Relaxed structures: NiPt

In NiPt, one Ni atom in 16 was replaced by Na or Nb. All runs used one cell of 32 atoms, in which the atoms and the lattice relaxed.

Na substituting for Ni in NiPt (P4/mmm), 1 in 16, spin-polarized, relaxed in PBEsol:
{"group": "I4/mmm", "cell": {"a": 7.605, "c": 14.38}, "sites": [["Na", "2a", 0, 0, 0], ["Ni", "2b", 0, 0, 0.5], ["Ni", "4c", 0, 0.5, 0], ["Ni", "4d", 0, 0.5, 0.25], ["Ni", "4e", 0, 0, 0.2494], ["Ni", "8f", 0.25, 0.25, 0.25], ["Ni", "8h", 0.2462, 0.2462, 0.5], ["Pt", "16n", 0, 0.2495, 0.375], ["Pt", "16n", 0, 0.2532, 0.1281]]}

Nb substituting for Ni in NiPt (P4/mmm), 1 in 16, spin-polarized, relaxed in PBEsol:
{"group": "I4/mmm", "cell": {"a": 7.602, "c": 14.427}, "sites": [["Nb", "2a", 0, 0, 0], ["Ni", "2b", 0, 0, 0.5], ["Ni", "4c", 0, 0.5, 0], ["Ni", "4d", 0, 0.5, 0.25], ["Ni", "4e", 0, 0, 0.2506], ["Ni", "8f", 0.25, 0.25, 0.25], ["Ni", "8h", 0.2495, 0.2495, 0.5], ["Pt", "16n", 0, 0.2492, 0.3751], ["Pt", "16n", 0, 0.2529, 0.1265]]}
